Relaxed structures: SrSnP

In SrSnP, every Sn atom was replaced by Al or Sb. Each began in the structure of SrSnP, and the atoms and the lattice relaxed within its symmetry.

SrSnP (P4/nmm), relaxed in PBE (GPAW):
{"group": "P4/nmm", "origin": 2, "cell": {"a": 4.392, "c": 9.042}, "sites": [["P", "2c", 0.25, 0.25, 0.3268], ["Sn", "2c", 0.25, 0.25, 0.0523], ["Sr", "2c", 0.25, 0.25, 0.6664]]}

SrAlP (P4/nmm), unstable to distortion according to a learned potential, relaxed in PBEsol (VASP):
{"group": "P4/nmm", "origin": 2, "cell": {"a": 4.225, "c": 8.773}, "sites": [["Al", "2c", 0.25, 0.25, 0.0624], ["P", "2c", 0.25, 0.25, 0.3206], ["Sr", "2c", 0.25, 0.25, 0.6687]]}

SrAlP (P4/nmm), unstable to distortion according to a learned potential, relaxed in PBE (GPAW):
{"group": "P4/nmm", "origin": 2, "cell": {"a": 4.289, "c": 8.888}, "sites": [["Al", "2c", 0.25, 0.25, 0.0633], ["P", "2c", 0.25, 0.25, 0.3192], ["Sr", "2c", 0.25, 0.25, 0.6692]]}

SrSbP (P4/nmm), unstable to distortion according to a learned potential, relaxed in PBEsol (VASP):
{"group": "P4/nmm", "origin": 2, "cell": {"a": 4.389, "c": 8.748}, "sites": [["P", "2c", 0.25, 0.25, 0.3239], ["Sb", "2c", 0.25, 0.25, 0.0417], ["Sr", "2c", 0.25, 0.25, 0.6661]]}

SrSbP (P4/nmm), unstable to distortion according to a learned potential, relaxed in PBE (GPAW):
{"group": "P4/nmm", "origin": 2, "cell": {"a": 4.451, "c": 8.883}, "sites": [["P", "2c", 0.25, 0.25, 0.3226], ["Sb", "2c", 0.25, 0.25, 0.0431], ["Sr", "2c", 0.25, 0.25, 0.6659]]}

SrAlP (P4/nmm), held on the lattice of SrSnP, relaxed in r2SCAN (VASP):
{"group": "P4/nmm", "origin": 2, "cell": {"a": 4.38, "c": 8.983}, "sites": [["Al", "2c", 0.25, 0.25, 0.0674], ["P", "2c", 0.25, 0.25, 0.3186], ["Sr", "2c", 0.25, 0.25, 0.6686]]}

SrAlP (P4/nmm), held on the lattice of SrSnP, relaxed in PBEsol (VASP):
{"group": "P4/nmm", "origin": 2, "cell": {"a": 4.324, "c": 8.89}, "sites": [["Al", "2c", 0.25, 0.25, 0.0647], ["P", "2c", 0.25, 0.25, 0.3203], ["Sr", "2c", 0.25, 0.25, 0.6681]]}

SrAlP (P4/nmm), held on the lattice of SrSnP, relaxed in PBE (GPAW):
{"group": "P4/nmm", "origin": 2, "cell": {"a": 4.392, "c": 9.041}, "sites": [["Al", "2c", 0.25, 0.25, 0.066], ["P", "2c", 0.25, 0.25, 0.3187], ["Sr", "2c", 0.25, 0.25, 0.6688]]}
